Relaxed structures: Ti4WCo3

In Ti4WCo3, one Ti atom in 16 (next to 4 Co, 6 Ti and 4 W) was replaced by Zr or Hf. All runs used one cell of 32 atoms, in which the atoms and the lattice relaxed.

Ti4WCo3 (P4/mmm), relaxed in HISS:
{"group": "P4/mmm", "cell": {"a": 3.014, "c": 11.893}, "sites": [["Co", "1d", 0.5, 0.5, 0.5], ["Co", "2h", 0.5, 0.5, 0.2666], ["Ti", "2g", 0, 0, 0.133], ["Ti", "2g", 0, 0, 0.3792], ["W", "1c", 0.5, 0.5, 0]]}

Zr substituting for Ti (next to 4 Co, 6 Ti and 4 W) in Ti4WCo3 (P4/mmm), 1 in 16, relaxed in r2SCAN:
{"group": "I4mm", "cell": {"a": 6.096, "c": 23.881}, "sites": [["Co", "8c", 0.242, 0.242, 0.6339], ["Co", "8c", 0.2495, 0.2495, 0.8671], ["Co", "8c", 0.2498, 0.2498, 0.2505], ["Ti", "2a", 0, 0, 0.1928], ["Ti", "2a", 0, 0, 0.3108], ["Ti", "2a", 0, 0, 0.4318], ["Ti", "2a", 0, 0, 0.5664], ["Ti", "2a", 0, 0, 0.6905], ["Ti", "2a", 0, 0, 0.8106], ["Ti", "2a", 0, 0, 0.9326], ["Ti", "4b", 0, 0.5, 0.0658], ["Ti", "4b", 0, 0.5, 0.1895], ["Ti", "4b", 0, 0.5, 0.3101], ["Ti", "4b", 0, 0.5, 0.432], ["W", "8c", 0.2473, 0.2473, 0.4983], ["Zr", "2a", 0, 0, 0.0707]]}

Zr substituting for Ti (next to 4 Co, 6 Ti and 4 W) in Ti4WCo3 (P4/mmm), 1 in 16, relaxed in PBEsol:
{"group": "I4mm", "cell": {"a": 6.061, "c": 23.659}, "sites": [["Co", "8c", 0.2415, 0.2415, 0.6335], ["Co", "8c", 0.2493, 0.2493, 0.8674], ["Co", "8c", 0.2497, 0.2497, 0.2504], ["Ti", "2a", 0, 0, 0.1929], ["Ti", "2a", 0, 0, 0.3107], ["Ti", "2a", 0, 0, 0.4315], ["Ti", "2a", 0, 0, 0.5665], ["Ti", "2a", 0, 0, 0.6906], ["Ti", "2a", 0, 0, 0.8105], ["Ti", "2a", 0, 0, 0.9324], ["Ti", "4b", 0, 0.5, 0.0662], ["Ti", "4b", 0, 0.5, 0.1896], ["Ti", "4b", 0, 0.5, 0.31], ["Ti", "4b", 0, 0.5, 0.4318], ["W", "8c", 0.2473, 0.2473, 0.4983], ["Zr", "2a", 0, 0, 0.0709]]}

Zr substituting for Ti (next to 4 Co, 6 Ti and 4 W) in Ti4WCo3 (P4/mmm), 1 in 16, relaxed in HSE06:
{"group": "I4mm", "cell": {"a": 6.08, "c": 23.867}, "sites": [["Co", "8c", 0.2427, 0.2427, 0.6347], ["Co", "8c", 0.2495, 0.2495, 0.8662], ["Co", "8c", 0.2499, 0.2499, 0.7505], ["Ti", "2a", 0, 0, 0.1928], ["Ti", "2a", 0, 0, 0.3109], ["Ti", "2a", 0, 0, 0.4327], ["Ti", "2a", 0, 0, 0.5659], ["Ti", "2a", 0, 0, 0.6903], ["Ti", "2a", 0, 0, 0.8107], ["Ti", "2a", 0, 0, 0.933], ["Ti", "4b", 0, 0.5, 0.065], ["Ti", "4b", 0, 0.5, 0.1893], ["Ti", "4b", 0, 0.5, 0.3102], ["Ti", "4b", 0, 0.5, 0.4327], ["W", "8c", 0.2474, 0.2474, 0.4984], ["Zr", "2a", 0, 0, 0.0703]]}

Zr substituting for Ti (next to 4 Co, 6 Ti and 4 W) in Ti4WCo3 (P4/mmm), 1 in 16, relaxed in HISS:
{"group": "I4mm", "cell": {"a": 6.053, "c": 23.92}, "sites": [["Co", "8c", 0.2432, 0.2432, 0.6346], ["Co", "8c", 0.2495, 0.2495, 0.8663], ["Co", "8c", 0.2497, 0.2497, 0.7505], ["Ti", "2a", 0, 0, 0.1929], ["Ti", "2a", 0, 0, 0.3109], ["Ti", "2a", 0, 0, 0.4327], ["Ti", "2a", 0, 0, 0.5659], ["Ti", "2a", 0, 0, 0.6904], ["Ti", "2a", 0, 0, 0.8106], ["Ti", "2a", 0, 0, 0.933], ["Ti", "4b", 0, 0.5, 0.065], ["Ti", "4b", 0, 0.5, 0.1895], ["Ti", "4b", 0, 0.5, 0.3101], ["Ti", "4b", 0, 0.5, 0.4326], ["W", "8c", 0.2474, 0.2474, 0.4983], ["Zr", "2a", 0, 0, 0.0703]]}

Hf substituting for Ti (next to 4 Co, 6 Ti and 4 W) in Ti4WCo3 (P4/mmm), 1 in 16, relaxed in r2SCAN:
{"group": "I4mm", "cell": {"a": 6.091, "c": 23.871}, "sites": [["Co", "8c", 0.2438, 0.2438, 0.6337], ["Co", "8c", 0.2496, 0.2496, 0.8671], ["Co", "8c", 0.2499, 0.2499, 0.7504], ["Hf", "2a", 0, 0, 0.0706], ["Ti", "2a", 0, 0, 0.1925], ["Ti", "2a", 0, 0, 0.3107], ["Ti", "2a", 0, 0, 0.4318], ["Ti", "2a", 0, 0, 0.5663], ["Ti", "2a", 0, 0, 0.6904], ["Ti", "2a", 0, 0, 0.8107], ["Ti", "2a", 0, 0, 0.9329], ["Ti", "4b", 0, 0.5, 0.066], ["Ti", "4b", 0, 0.5, 0.1896], ["Ti", "4b", 0, 0.5, 0.3101], ["Ti", "4b", 0, 0.5, 0.4321], ["W", "8c", 0.2475, 0.2475, 0.4985]]}

Hf substituting for Ti (next to 4 Co, 6 Ti and 4 W) in Ti4WCo3 (P4/mmm), 1 in 16, relaxed in PBEsol:
{"group": "I4mm", "cell": {"a": 6.057, "c": 23.653}, "sites": [["Co", "8c", 0.2431, 0.2431, 0.6333], ["Co", "8c", 0.2494, 0.2494, 0.8674], ["Co", "8c", 0.25, 0.25, 0.2504], ["Hf", "2a", 0, 0, 0.0709], ["Ti", "2a", 0, 0, 0.1926], ["Ti", "2a", 0, 0, 0.3106], ["Ti", "2a", 0, 0, 0.4314], ["Ti", "2a", 0, 0, 0.5665], ["Ti", "2a", 0, 0, 0.6905], ["Ti", "2a", 0, 0, 0.8106], ["Ti", "2a", 0, 0, 0.9327], ["Ti", "4b", 0, 0.5, 0.0662], ["Ti", "4b", 0, 0.5, 0.1897], ["Ti", "4b", 0, 0.5, 0.31], ["Ti", "4b", 0, 0.5, 0.4319], ["W", "8c", 0.2475, 0.2475, 0.4985]]}

Hf substituting for Ti (next to 4 Co, 6 Ti and 4 W) in Ti4WCo3 (P4/mmm), 1 in 16, relaxed in HSE06:
{"group": "I4mm", "cell": {"a": 6.077, "c": 23.865}, "sites": [["Co", "8c", 0.244, 0.244, 0.6346], ["Co", "8c", 0.2497, 0.2497, 0.8662], ["Co", "8c", 0.2497, 0.2497, 0.7504], ["Hf", "2a", 0, 0, 0.0704], ["Ti", "2a", 0, 0, 0.1926], ["Ti", "2a", 0, 0, 0.3108], ["Ti", "2a", 0, 0, 0.4325], ["Ti", "2a", 0, 0, 0.5657], ["Ti", "2a", 0, 0, 0.6902], ["Ti", "2a", 0, 0, 0.8108], ["Ti", "2a", 0, 0, 0.9334], ["Ti", "4b", 0, 0.5, 0.0651], ["Ti", "4b", 0, 0.5, 0.1894], ["Ti", "4b", 0, 0.5, 0.3103], ["Ti", "4b", 0, 0.5, 0.4327], ["W", "8c", 0.2475, 0.2475, 0.4985]]}

Hf substituting for Ti (next to 4 Co, 6 Ti and 4 W) in Ti4WCo3 (P4/mmm), 1 in 16, relaxed in HISS:
{"group": "I4mm", "cell": {"a": 6.05, "c": 23.917}, "sites": [["Co", "8c", 0.2444, 0.2444, 0.6345], ["Co", "8c", 0.2495, 0.2495, 0.7504], ["Co", "8c", 0.2497, 0.2497, 0.8663], ["Hf", "2a", 0, 0, 0.0704], ["Ti", "2a", 0, 0, 0.1926], ["Ti", "2a", 0, 0, 0.3108], ["Ti", "2a", 0, 0, 0.4325], ["Ti", "2a", 0, 0, 0.5657], ["Ti", "2a", 0, 0, 0.6903], ["Ti", "2a", 0, 0, 0.8107], ["Ti", "2a", 0, 0, 0.9334], ["Ti", "4b", 0, 0.5, 0.0651], ["Ti", "4b", 0, 0.5, 0.1895], ["Ti", "4b", 0, 0.5, 0.3101], ["Ti", "4b", 0, 0.5, 0.4327], ["W", "8c", 0.2475, 0.2475, 0.4985]]}
